Relaxed structures: TlMnAsI6

Films of TlMnAsI6 with (11-20) faces were cut to different thicknesses. Each has the bulk's composition, and bare surfaces. Indices refer to the conventional cell of the ordered crystal (P312). The in-plane lattice was held at the bulk's, and all atoms relaxed.

The (11-20) surface of TlMnAsI6 (P312), 3.7 Å film, spin-polarized, relaxed in PBEsol:
9
Lattice="7.4348 0 0 0 12.6649 0 0 0 15.7035" pbc="T T F"
I 2.606 0.239 6.085
I 5.498 3.37 6.526
I 5.555 9.355 6.911
Mn 3.717 1.961 7.852
Tl 0 5.476 7.852
As 3.717 10.963 7.852
I 1.879 9.355 8.792
I 1.937 3.37 9.177
I 4.829 0.239 9.619

The (11-20) surface of TlMnAsI6 (P312), 7.3 Å film, spin-polarized, relaxed in PBEsol:
18
Lattice="7.4348 0 0 0 12.6649 0 0 0 19.3596" pbc="T T F"
I 5.444 10.63 5.378
I 2.437 12.42 7.662
I 3.693 8.066 7.8
As 5.014 10.641 7.924
I 3.403 4.143 8.233
I 6.205 0.577 8.269
Tl 6.36 5.784 8.736
I 7.278 9.424 8.751
Mn 3.836 1.641 8.886
Mn 3.598 7.974 10.474
I 0.157 3.092 10.609
Tl 1.074 12.116 10.624
I 1.23 6.909 11.091
I 4.032 10.475 11.126
As 2.421 4.308 11.436
I 3.741 1.733 11.56
I 4.998 6.087 11.697
I 1.991 4.297 13.981

The (11-20) surface of TlMnAsI6 (P312), 11.0 Å film, spin-polarized, relaxed in PBEsol:
27
Lattice="7.4348 0 0 0 12.6649 0 0 0 23.0158" pbc="T T F"
I 3.647 3.75 5.959
I 4.566 8.714 6.421
I 4.893 0.036 6.743
Tl 5.876 5.708 7.145
Mn 3.253 2.109 8.001
As 3.585 10.65 8.016
I 1.471 0.117 8.457
I 1.718 4.018 9.503
I 1.838 8.779 9.531
I 5.177 2.364 9.938
I 5.248 10.513 10.093
I 5.219 6.365 10.289
Tl 0 0.373 11.508
As 3.717 4.258 11.508
Mn 3.717 8.436 11.508
I 2.216 6.365 12.727
I 2.187 10.513 12.922
I 2.258 2.364 13.078
I 5.716 4.018 13.513
I 5.597 8.779 13.485
I 5.964 0.117 14.558
Mn 4.182 2.109 15.015
As 3.85 10.65 15
Tl 1.558 5.708 15.871
I 2.542 0.036 16.273
I 2.869 8.714 16.594
I 3.787 3.75 17.057

The (11-20) surface of TlMnAsI6 (P312), 14.6 Å film, spin-polarized, relaxed in PBEsol:
36
Lattice="7.4348 0 0 0 12.6649 0 0 0 26.6719" pbc="T T F"
I 4.734 3.862 6.341
I 5.273 8.702 6.537
I 5.538 12.66 6.996
Tl 6.832 5.936 7.731
As 4.017 10.587 7.955
Mn 3.881 2.085 8.085
I 1.962 0.168 8.248
I 1.975 8.695 9.122
I 1.928 3.97 9.361
I 5.262 10.417 10.282
I 5.286 2.309 10.387
I 5.178 6.371 10.514
Tl 0.36 0.138 11.147
Mn 3.399 8.399 11.433
As 3.548 4.26 11.605
I 1.946 6.34 12.653
I 2.034 10.417 12.81
I 2.081 2.335 13.058
I 5.354 8.668 13.614
I 5.401 4.085 13.862
I 5.489 0.008 14.018
As 3.887 10.592 15.067
Mn 4.035 2.066 15.239
Tl 7.074 6.471 15.525
I 2.256 0.039 16.158
I 2.149 8.641 16.285
I 2.173 4.085 16.39
I 5.507 10.303 17.311
I 5.46 2.362 17.55
I 5.473 6.501 18.423
Mn 3.554 8.418 18.587
As 3.418 4.255 18.716
Tl 0.603 12.269 18.941
I 1.897 6.327 19.676
I 2.161 2.369 20.135
I 2.701 10.195 20.331
